La2In2O2Se3S (Pmc21)

This crystal was modelled from LaGaOS2 (Pbcm) by replacing 75% of the S by Se in an ordered pattern, then replacing Ga by In.

How was it computed?
Structure relaxed by HSE06 in our DFT code. Relaxed separately: r2SCAN (our DFT code).

Computing times, on virtual CPUs of a shared AMD EPYC server
Method | k-points | One run
HSE06 (our DFT code) | 3×2×3 | 1.8 min on 2 CPUs
r2SCAN (our DFT code) | 4×2×4 | 1.9 min on 1 CPU
r2SCAN+D3(BJ) (our DFT code) | 4×2×4 | 49 s on 2 CPUs
TASK (VASP) | 4×2×4 | not given
HISS (our DFT code) | 3×2×3 | 2.6 min on 2 CPUs
One run is the wall time to compute the 20-atom cell from scratch, at fixed geometry with those k-points, plus any analysis of its bands, orbitals and charges, which differs between methods. Semilocal runs correct the energies, forces and stresses of HSE06 (our DFT code) and HISS (our DFT code) for a coarse k-mesh, and a single run's time leaves them out.

A machine-learned potential finds that this structure, once disturbed, distorts and gains at least 27 meV per atom. The formation energy's elemental references include the S8 molecule. The HSE06 k-mesh is coarse, which can put its gap about 0.05 eV off.

What does the calculation predict?
Property | HSE06 | r2SCAN
Band gap (eV) | 1.84 | 1.35
Formation energy (eV/atom) | −1.835 | −1.948
Volume per atom (Å³) | 21.38 | 21.54
Harmonic-mean electron mass (m_e) | n/a | 0.355

In HSE06 the gap is indirect. Local-orbital LDA in the program CP2K disagrees on the band gap, giving 0.79 eV. The hybrid HISS in our DFT code disagrees on the band gap, giving 2.38 eV.

What is known of its stability?
At 0 K, HSE06 finds it unstable, with imaginary vibration at the zone centre (down to 40i cm⁻¹).

Where are the atoms?
The crystal is orthorhombic (Pmc21). Its primitive cell in POSCAR format:
La2In2O2Se3S
1.0
6.2643 0 0
0 11.7435 0
0 0 5.8131
O Se S In La
4 6 2 4 4
Direct
0.3548 0.2504 0.001
0.6452 0.7504 0.001
0.6452 0.7504 0.499
0.3548 0.2504 0.499
0.0712 0.8538 0.25
0.9291 0.1435 0.75
0.0709 0.6435 0.75
0.9288 0.3538 0.25
0.6547 0.4611 0.75
0.3453 0.9611 0.75
0.3531 0.5365 0.25
0.6469 0.0365 0.25
0.4765 0.8503 0.25
0.5279 0.1554 0.75
0.4721 0.6554 0.75
0.5235 0.3503 0.25
0.1604 0.1186 0.25
0.8438 0.8798 0.75
0.1562 0.3798 0.75
0.8396 0.6186 0.25